Relaxed structures: C13H6Cl2N3O2

Biaxial strain was applied to C13H6Cl2N3O2 in the (001) plane. Positive strain is tensile. The atoms and the rest of the lattice relaxed, so that the only stress is the imposed one.

C13H6Cl2N3O2 (P21/c), -4.5% biaxial strain in the (001) plane, other dimensions held, relaxed in r2SCAN+D3(BJ):
{"group": "P2_1/c", "cell": {"a": 6.617, "b": 15.033, "c": 12.456, "beta": 115.37}, "sites": [["C", "4e", 0.0827, 0.1492, 0.9153], ["C", "4e", 0.1058, 0.0874, 0.8307], ["C", "4e", 0.1357, 0.1268, 0.0304], ["C", "4e", 0.2023, 0.0015, 0.8801], ["C", "4e", 0.213, 0.038, 0.0765], ["C", "4e", 0.2485, 0.0509, 0.4347], ["C", "4e", 0.2513, 0.5217, 0.4963], ["C", "4e", 0.2557, 0.555, 0.306], ["C", "4e", 0.2648, 0.0713, 0.5457], ["C", "4e", 0.3551, 0.6029, 0.5463], ["C", "4e", 0.427, 0.1315, 0.6163], ["C", "4e", 0.4313, 0.67, 0.9263], ["C", "4e", 0.4534, 0.6475, 0.0381], ["Cl", "4e", 0.018, 0.7484, 0.1391], ["Cl", "4e", 0.112, 0.2006, 0.1286], ["H", "4e", 0.1314, 0.0033, 0.3748], ["H", "4e", 0.1542, 0.0411, 0.5784], ["H", "4e", 0.3029, 0.7165, 0.8736], ["H", "4e", 0.3501, 0.6734, 0.078], ["H", "4e", 0.3678, 0.0726, 0.3119], ["H", "4e", 0.442, 0.1477, 0.7039], ["N", "4e", 0.3062, 0.598, 0.2443], ["N", "4e", 0.3886, 0.0894, 0.3965], ["N", "4e", 0.4467, 0.6673, 0.5925], ["O", "4e", 0.0569, 0.1076, 0.7263], ["O", "4e", 0.2473, 0.0137, 0.1787]]}

C13H6Cl2N3O2 (P21/c), -4.5% biaxial strain in the (001) plane, other dimensions held, relaxed in r2SCAN+rVV10:
{"group": "P2_1/c", "cell": {"a": 6.578, "b": 14.975, "c": 12.451, "beta": 115.62}, "sites": [["C", "4e", 0.0853, 0.149, 0.9165], ["C", "4e", 0.108, 0.0872, 0.8316], ["C", "4e", 0.1377, 0.1262, 0.0316], ["C", "4e", 0.2039, 0.0006, 0.8808], ["C", "4e", 0.2142, 0.0368, 0.0774], ["C", "4e", 0.2483, 0.0512, 0.4341], ["C", "4e", 0.2522, 0.523, 0.4969], ["C", "4e", 0.2571, 0.5559, 0.3064], ["C", "4e", 0.2615, 0.0717, 0.5446], ["C", "4e", 0.3557, 0.6048, 0.547], ["C", "4e", 0.4252, 0.1316, 0.6169], ["C", "4e", 0.4284, 0.6697, 0.9235], ["C", "4e", 0.447, 0.6468, 0.0347], ["Cl", "4e", 0.0143, 0.7479, 0.1376], ["Cl", "4e", 0.1142, 0.2001, 0.1302], ["H", "4e", 0.1302, 0.0038, 0.3729], ["H", "4e", 0.1472, 0.0419, 0.5757], ["H", "4e", 0.2987, 0.716, 0.8694], ["H", "4e", 0.3394, 0.6722, 0.0728], ["H", "4e", 0.3747, 0.0723, 0.3139], ["H", "4e", 0.4376, 0.1479, 0.7041], ["N", "4e", 0.3073, 0.5985, 0.2438], ["N", "4e", 0.3931, 0.0892, 0.3982], ["N", "4e", 0.4472, 0.6695, 0.5938], ["O", "4e", 0.0597, 0.1078, 0.7273], ["O", "4e", 0.2481, 0.0122, 0.1795]]}
